Relaxed structures: Ta2Au

Films of Ta2Au were cut with (010) or (100) faces. Each has the bulk's composition, and bare surfaces. Indices refer to the conventional cell of the ordered crystal (Fmmm). On the tetragonal axes of the simpler crystal in which Ta and Au aren't told apart, (010) is of the type {110} and (100) is of the type {001}. The in-plane lattice was held at the bulk's, and all atoms relaxed.

Ta2Au (Fmmm), relaxed in r2SCAN:
{"group": "Fmmm", "cell": {"a": 3.658, "b": 4.29, "c": 13.422}, "sites": [["Au", "4a", 0, 0, 0], ["Ta", "8i", 0, 0, 0.3333]]}

Ta2Au (Fmmm), relaxed in r2SCAN+D3(BJ)-ATM+SOC:
{"group": "Fmmm", "cell": {"a": 3.668, "b": 4.263, "c": 13.33}, "sites": [["Au", "4a", 0, 0, 0], ["Ta", "8i", 0, 0, 0.3337]]}

The (010) surface of Ta2Au (Fmmm), 10.6 Å film, relaxed in r2SCAN:
15
Lattice="6.9511 0.0107 0 -0.9692 3.5298 0 0 0 21.515" pbc="T T F"
Ta 2.216 0.608 6.481
Au -0.485 1.765 6.455
Ta 3.766 2.932 6.481
Ta 4.319 1.186 8.559
Ta 1.663 2.355 8.559
Au 0 0 8.664
Ta 2.161 0.593 10.757
Au -0.485 1.765 10.757
Ta 3.821 2.947 10.757
Au 0 0 12.851
Ta 4.319 1.186 12.956
Ta 1.663 2.355 12.956
Ta 2.216 0.608 15.034
Ta 3.766 2.932 15.034
Au -0.485 1.765 15.06

The (010) surface of Ta2Au (Fmmm), 10.6 Å film, relaxed in PBEsol:
15
Lattice="6.8953 0 0 -0.9669 3.5213 0 0 0 21.515" pbc="T T F"
Ta 2.191 0.602 6.515
Au -0.483 1.761 6.503
Ta 3.738 2.92 6.515
Ta 4.286 1.177 8.575
Ta 1.642 2.344 8.575
Au 0 0 8.686
Ta 2.14 0.588 10.757
Au -0.483 1.761 10.757
Ta 3.788 2.934 10.757
Au 0 0 12.829
Ta 4.286 1.177 12.94
Ta 1.642 2.344 12.94
Ta 2.191 0.602 15
Au -0.483 1.761 15.012
Ta 3.738 2.92 15

The (010) surface of Ta2Au (Fmmm), 10.6 Å film, relaxed in r2SCAN+D3(BJ)-ATM+SOC:
15
Lattice="6.9114 -0.0038 0 -0.9711 3.5365 0 0 0 21.515" pbc="T T F"
Ta 2.189 0.601 6.496
Au -0.486 1.768 6.505
Ta 3.751 2.932 6.496
Ta 4.296 1.18 8.571
Ta 1.644 2.353 8.571
Au 0 0 8.687
Ta 2.141 0.588 10.757
Au -0.486 1.768 10.757
Ta 3.799 2.945 10.757
Au 0 0 12.828
Ta 4.296 1.18 12.944
Ta 1.644 2.353 12.944
Ta 2.189 0.601 15.019
Au -0.486 1.768 15.009
Ta 3.751 2.932 15.019

The (100) surface of Ta2Au (Fmmm), 9.1 Å film, relaxed in r2SCAN:
15
Lattice="7.0408 0.0008 0 -1.3086 4.0875 0 0 0 20.3034" pbc="T T F"
Au -0.654 2.044 6.418
Ta 2.274 0.728 6.621
Ta 3.458 3.36 6.621
Au 0 0 8.275
Ta 4.322 1.384 8.328
Ta 1.411 2.705 8.328
Ta 2.135 0.683 10.152
Au -0.654 2.044 10.152
Ta 3.597 3.405 10.152
Au 0 0 12.028
Ta 4.322 1.384 11.975
Ta 1.411 2.705 11.975
Ta 2.274 0.728 13.683
Ta 3.458 3.36 13.683
Au -0.654 2.044 13.885

The (100) surface of Ta2Au (Fmmm), 9.1 Å film, relaxed in PBEsol:
15
Lattice="6.9816 -0.0001 0 -1.2982 4.0549 0 0 0 20.3034" pbc="T T F"
Au -0.649 2.027 6.44
Ta 2.235 0.715 6.628
Ta 3.449 3.339 6.628
Au 0 0 8.289
Ta 4.287 1.373 8.327
Ta 1.396 2.682 8.327
Ta 2.115 0.677 10.152
Au -0.649 2.027 10.152
Ta 3.568 3.378 10.152
Au 0 0 12.015
Ta 4.287 1.373 11.976
Ta 1.396 2.682 11.976
Ta 2.235 0.715 13.675
Ta 3.449 3.339 13.675
Au -0.649 2.027 13.864

The (100) surface of Ta2Au (Fmmm), 9.1 Å film, relaxed in r2SCAN+D3(BJ)-ATM+SOC:
15
Lattice="6.9965 0.0009 0 -1.3003 4.0616 0 0 0 20.3034" pbc="T T F"
Au -0.65 2.031 6.427
Ta 2.241 0.718 6.591
Ta 3.455 3.345 6.591
Au 0 0 8.278
Ta 4.294 1.375 8.319
Ta 1.402 2.688 8.319
Ta 2.117 0.678 10.152
Au -0.65 2.031 10.152
Ta 3.579 3.385 10.152
Au 0 0 12.026
Ta 4.294 1.375 11.984
Ta 1.402 2.688 11.984
Ta 2.241 0.718 13.712
Ta 3.455 3.345 13.712
Au -0.65 2.031 13.876
